Computed properties of FeGeN2 (P63/mmc)

This crystal was modelled from CoCN2 (P63/mmc) by replacing C by Ge, then replacing Co by Fe.

Method
We optimised the atoms and lattice with plane-wave PBEsol in our DFT code, keeping the symmetry. For comparison we relaxed it with the hybrid HSE06 (our DFT code), the machine-learned potential PET-OMat-S and r2SCAN (our DFT code).

Computing times, on virtual CPUs of a shared AMD EPYC server
Method | k-points | One run
PBEsol (our DFT code) | 15×15×3 | 38 s on 1 CPU
r2SCAN (our DFT code) | 15×15×3 | 40 s on 1 CPU
HSE06 (our DFT code) | 12×12×3 | 51 s on 8 CPUs
PET-OMat-S | n/a | under 1 s on 1 CPU
PBEsol+DMFT (w2dynamics) | 20×20×4 | not given
One run is the wall time to compute the 8-atom cell from scratch, at fixed geometry with those k-points, plus any analysis of its bands, orbitals and charges, which differs between methods. DMFT's k-points and times are for primitive cells, which can have fewer atoms, and one run covers its bands and all the iterations of its loop.

HSE06 tends to make a metal's bands too wide and its moments too large, so a GGA is often nearer to measurement. The density of states is a broadened average over interpolated bands, and can be 20% or more from the value at the Fermi level itself. Bulk FeGeN2 was computed with parallel spins. At its relaxed geometry under PBEsol, the lower of two antiparallel starts ends within 15 meV per magnetic atom, so the true order is left open.

Properties
Property | PBEsol | HSE06 | PET-OMat-S | r2SCAN
Formation energy (eV/atom) | 0.161 | 0.514 | 0.262 | 0.299
Spin moment per atom (μB) | 0.43 | 0.53 | n/a | 0.51
Volume per atom (Å³) | 10.02 | 10.27 | 10.38 | 10.19
Bulk modulus (GPa) | 206 | n/a | 159 | 164
Density of states at E_F (states/eV per atom) | 0.41 | 0.18 | n/a | 0.44
Shear modulus (GPa) | 115 | n/a | 109 | 111
Debye temperature from elasticity (K) | 646 | n/a | 629 | 634

It has no band gap in PBEsol, and the states at the Fermi level are mainly Fe d and N p. It has none in HSE06 either. LDA in the program VASP disagrees on the formation energy, giving −0.033 eV/atom. Dynamical mean-field theory (PBEsol+DMFT in w2dynamics; U = 7.2 eV and J = 0.82 eV on Fe d; a static U of 6 eV on N p) describes the paramagnet at 600 K. Such results depend on U and J, and some true Mott insulators stay metals. The paramagnet is a bad metal, in which d electrons of Fe scatter too strongly to form quasiparticles, so it has no mass enhancement. It has unscreened d moments of up to 1.6 μB.

Stability
At 0 K, PBEsol finds no imaginary vibration at the zone centre. In PBEsol it is unstable against its elements.

Structure
{"space_group": "P63/mmc (No. 194)", "abc_angstrom": [2.805, 2.805, 11.764], "angles": [90, 90, 120], "sites": [["Ge", "2c", 0.3333, 0.6667, 0.25], ["N", "4f", 0.3333, 0.6667, 0.0871], ["Fe", "2a", 0, 0, 0]]}